Cubic ScCo4Au from first principles

This crystal was modelled from ScNi4Au (F-43m) by replacing Ni by Co.

Our DFT code relaxed the cell in r2SCAN, with our DFT code's soft PAW datasets, plane waves to 500 eV, Gaussian smearing of 0.1 eV. That geometry also served for PBEsol+SOC (VASP). A copy was also relaxed with the hybrid HSE06 (our DFT code) and PBEsol (our DFT code).

Computing times, on virtual CPUs of a shared AMD EPYC server
Method | k-points | One run
r2SCAN (our DFT code) | 9×9×9 | 60 s on 1 CPU
PBEsol (our DFT code) | 9×9×9 | 43 s on 1 CPU
PBEsol+SOC (VASP) | 9×9×9 | not given
r2SCAN (our DFT code, second run) | 9×9×9 | 37 s on 1 CPU
TASK (VASP) | 9×9×9 | not given
HSE06 (our DFT code) | 7×7×7 | 50 s on 8 CPUs
PBEsol+DMFT (w2dynamics) | 16×16×16 | not given
One run is the wall time to compute the 6-atom cell from scratch, at fixed geometry with those k-points, plus any analysis of its bands, orbitals and charges, which differs between methods. DMFT's k-points and times are for primitive cells, which can have fewer atoms, and one run covers its bands and all the iterations of its loop.

r2SCAN tends to overstate a metal's moments. HSE06 tends to make a metal's bands too wide and its moments too large, so a GGA is often nearer to measurement. The density of states is a broadened average over interpolated bands, and can be 20% or more from the value at the Fermi level itself. The spins were started parallel, and another order may lie lower.

Property | Method and value
Formation energy (eV/atom) | r2SCAN gives −0.211, HSE06 gives −0.343, PBEsol gives −0.211
Spin moment per atom (μB) | r2SCAN gives 1.06, HSE06 gives 1.06, PBEsol gives 0.92, PBEsol+SOC gives 0.92
Volume per atom (Å³) | r2SCAN gives 13.32, HSE06 gives 14.16, PBEsol gives 12.82
Bulk modulus (GPa) | PBEsol gives 186
Density of states at E_F (states/eV per atom) | r2SCAN gives 0.92, HSE06 gives 0.39, PBEsol gives 1.30, PBEsol+SOC gives 1.34
Shear modulus (GPa) | PBEsol gives 77

It has no band gap in r2SCAN, and the states at the Fermi level are mainly Co d. It has none in HSE06 either. The machine-learned potential SevenNet-0 disagrees on the shear modulus, giving 44 GPa. Dynamical mean-field theory (PBEsol+DMFT in w2dynamics; U = 7.3 eV and J = 0.88 eV on Co d) describes the paramagnet at 600 K. Such results depend on U and J. The paramagnet is a Fermi liquid. It has a mass enhancement of 2.4 and unscreened d moments of up to 0.8 μB.

At 0 K, r2SCAN finds no imaginary vibration at the zone centre, though HSE06 finds it unstable, with imaginary vibration at the zone centre (down to 235i cm⁻¹).

The crystal is cubic (F-43m). Its primitive cell in extended XYZ format, in Å:
6
Lattice="0 0 -4.8349 0 4.1871 -2.4175 3.9477 1.3957 -2.4175" pbc="T T T"
Sc 0 0 0
Co 1.477 4.197 -4.835
Co 3.464 2.791 -4.835
Co 1.477 2.089 -3.618
Co 1.477 2.089 -6.052
Au 2.961 4.187 -7.252